Hf4Ir3Rh3 (Cmmm)

This crystal was modelled from V2Rh3 (Immm) by replacing V by Hf, then making a 1 + 1 superlattice of Rh and Ir (110) planes.

The geometry is from r2SCAN (VASP, 450 eV cutoff) under symmetry constraints. Values from PBEsol (VASP) and the machine-learned potential PET-OMAD-S follow a separate relaxation.

Computing times, on virtual CPUs of a shared Intel Xeon server
Method | k-points | One run
r2SCAN (VASP) | 6×6×6 | not given
r2SCAN (GPAW) | 6×6×6 | 6.8 min on 8 CPUs
PBEsol (VASP) | 6×6×6 | not given
TM (VASP) | 6×6×6 | not given
rSCAN (VASP) | 6×6×6 | not given
PET-OMAD-S | n/a | under 1 s on 1 CPU
One run is the wall time to compute the 10-atom cell from scratch, at fixed geometry with those k-points, plus any analysis of its bands, orbitals and charges, which differs between methods.

A machine-learned potential finds that this structure, once disturbed, distorts and gains at least 10 meV per atom. The density of states is a broadened average over interpolated bands, and can be 20% or more from the value at the Fermi level itself.

Formation energy (eV/atom): r2SCAN gives −0.852, PBEsol gives −0.752, PET-OMAD-S gives −0.732
Volume per atom (Å³): r2SCAN gives 16.71, PBEsol gives 16.39, PET-OMAD-S gives 16.46
Density of states within 0.4 eV of E_F (states/eV per atom): r2SCAN gives 0.66, PBEsol gives 0.69

It has no band gap in r2SCAN, and the states at the Fermi level are mainly Rh d and Ir d.

At 0 K, PET-OMAD-S finds it unstable against strain.

Orthorhombic, Cmmm (No. 65), with a = 4.664 Å, b = 15.341 Å, c = 4.670 Å
Hf 4i (0, 0.3922, 0), 4j (0, 0.1082, 1/2)
Ir 2a (0, 0, 0), 4i (0, 0.1924, 0)
Rh 2c (0, 1/2, 1/2), 4j (0, 0.3093, 1/2)